Relaxed structures: Sn2Ge2SSe3

Biaxial strain was applied to a sheet of Sn2Ge2SSe3 in its plane. Positive strain is tensile. Only the atoms relaxed in the strained cells.

A sheet of Sn2Ge2SSe3, relaxed in rev-vdW-DF2 (VASP):
8
Lattice="4.0057 0 0 0 4.3914 0 0 0 21.4968" pbc="T T F"
Ge 0 2.593 6.567
Se 2.003 4.334 6.575
S 0 2.248 8.96
Sn 2.003 0.463 9.276
Ge 0 3.913 11.962
Se 2.003 2.21 12.187
Se 0 4.332 14.508
Sn 2.003 1.865 14.908

A sheet of Sn2Ge2SSe3, -0.5% biaxial strain in its plane, relaxed in rev-vdW-DF2 (VASP):
8
Lattice="3.9856 0 0 0 4.3696 0 0 0 21.4968" pbc="T T F"
Ge 0 2.571 6.559
Se 1.993 4.318 6.567
S 0 2.24 8.955
Sn 1.993 0.45 9.274
Ge 0 3.899 11.96
Se 1.993 2.192 12.196
Se 0 4.309 14.507
Sn 1.993 1.868 14.924

A sheet of Sn2Ge2SSe3, +0.5% biaxial strain in its plane, relaxed in rev-vdW-DF2 (VASP):
8
Lattice="4.0257 0 0 0 4.4135 0 0 0 21.4968" pbc="T T F"
Ge 0 2.611 6.575
Se 2.013 4.347 6.583
S 0 2.254 8.964
Sn 2.013 0.475 9.279
Ge 0 3.929 11.962
Se 2.013 2.23 12.179
Se 0 4.358 14.507
Sn 2.013 1.864 14.894

A sheet of Sn2Ge2SSe3, +1% biaxial strain in its plane, relaxed in rev-vdW-DF2 (VASP):
8
Lattice="4.0457 0 0 0 4.4354 0 0 0 21.4968" pbc="T T F"
Ge 0 2.628 6.582
Se 2.023 4.36 6.591
S 0 2.259 8.968
Sn 2.023 0.485 9.281
Ge 0 3.946 11.962
Se 2.023 2.251 12.172
Se 0 4.385 14.505
Sn 2.023 1.864 14.88
